Relaxed structures: Pb4GeSeTe4

Films of Pb4GeSeTe4 with (11-20) faces were cut to different thicknesses. Each has the bulk's composition, and bare surfaces. Indices refer to the conventional cell of the ordered crystal (R3m). The in-plane lattice was held at the bulk's, and all atoms relaxed.

The (11-20) surface of Pb4GeSeTe4 (R3m), 4.4 Å film, relaxed in PBEsol (Quantum ESPRESSO):
20
Lattice="18.3909 0.0001 0 -1.0601 7.5739 0 0 0 15.2096" pbc="T T F"
Te 9.225 0.036 6.305
Te 4.719 4.5 6.33
Te 1.27 1.47 6.439
Te 12.678 3.126 6.39
Pb 14.901 0.754 6.749
Se 15.912 6.1 6.661
Pb 6.994 2.263 6.939
Ge 17.75 3.714 6.92
Pb 10.414 5.34 6.912
Pb 2.517 6.78 6.856
Pb 10.944 1.553 8.298
Pb 6.464 6.05 8.271
Ge 17.22 7.501 8.29
Pb 3.047 2.993 8.353
Se 16.442 2.313 8.549
Pb 14.371 4.541 8.461
Te 0.74 5.257 8.771
Te 12.148 6.913 8.82
Te 5.249 0.714 8.88
Te 8.695 3.822 8.904

The (11-20) surface of Pb4GeSeTe4 (R3m), 6.6 Å film, relaxed in PBEsol (Quantum ESPRESSO):
30
Lattice="18.3909 0.0001 0 -1.0601 7.5739 0 0 0 17.4192" pbc="T T F"
Te 9.089 0.058 6.487
Te 12.494 3.079 6.466
Te 4.641 4.63 6.462
Pb 15.076 0.61 6.554
Te 1.207 1.628 6.587
Pb 7.197 2.201 6.611
Pb 10.618 5.233 6.568
Pb 2.667 6.689 6.631
Se 15.818 6.24 6.8
Ge 17.851 3.461 6.896
Te 5.272 0.892 8.71
Pb 10.857 1.547 8.71
Se 16.296 2.207 8.71
Pb 3.047 3.13 8.71
Te 8.714 3.949 8.71
Pb 14.257 4.521 8.71
Te 0.732 5.359 8.71
Pb 6.393 6.107 8.71
Te 12.102 6.936 8.71
Ge 17.09 7.518 8.71
Ge 17.851 3.461 10.524
Se 15.818 6.24 10.62
Te 1.207 1.628 10.832
Pb 7.197 2.201 10.808
Pb 2.667 6.689 10.789
Te 9.089 0.058 10.933
Pb 15.076 0.61 10.865
Pb 10.618 5.233 10.851
Te 12.494 3.079 10.953
Te 4.641 4.63 10.957

The (11-20) surface of Pb4GeSeTe4 (R3m), 8.8 Å film, relaxed in PBEsol (Quantum ESPRESSO):
40
Lattice="18.3909 0.0001 0 -1.0601 7.5739 0 0 0 19.6288" pbc="T T F"
Te 9.198 0.05 6.228
Te 4.728 4.572 6.236
Te 12.655 3.107 6.28
Te 1.195 1.491 6.477
Pb 10.413 5.269 6.716
Se 15.907 6.152 6.666
Pb 2.551 6.768 6.741
Pb 14.984 0.747 6.775
Pb 7.029 2.269 6.763
Ge 17.761 3.619 7.034
Pb 10.943 1.547 8.262
Pb 3.084 3.04 8.326
Pb 6.477 6.072 8.263
Pb 14.332 4.512 8.421
Ge 17.209 7.473 8.374
Se 16.41 2.29 8.731
Te 12.064 6.838 8.708
Te 5.276 0.774 8.758
Te 8.686 3.824 8.781
Te 0.798 5.326 8.762
Te 9.217 0.038 10.848
Te 1.328 1.539 10.867
Te 12.594 3.051 10.921
Te 4.746 4.561 10.871
Se 15.879 6.077 10.898
Pb 14.862 0.725 11.208
Ge 17.739 3.686 11.255
Pb 2.554 6.827 11.303
Pb 7.007 2.285 11.366
Pb 10.413 5.334 11.367
Ge 17.231 7.406 12.595
Pb 10.943 1.482 12.912
Pb 3.081 2.981 12.888
Pb 14.454 4.534 12.854
Pb 6.499 6.056 12.866
Se 16.437 2.365 12.962
Te 0.665 5.278 13.152
Te 12.125 6.894 13.349
Te 5.258 0.785 13.393
Te 8.668 3.837 13.401
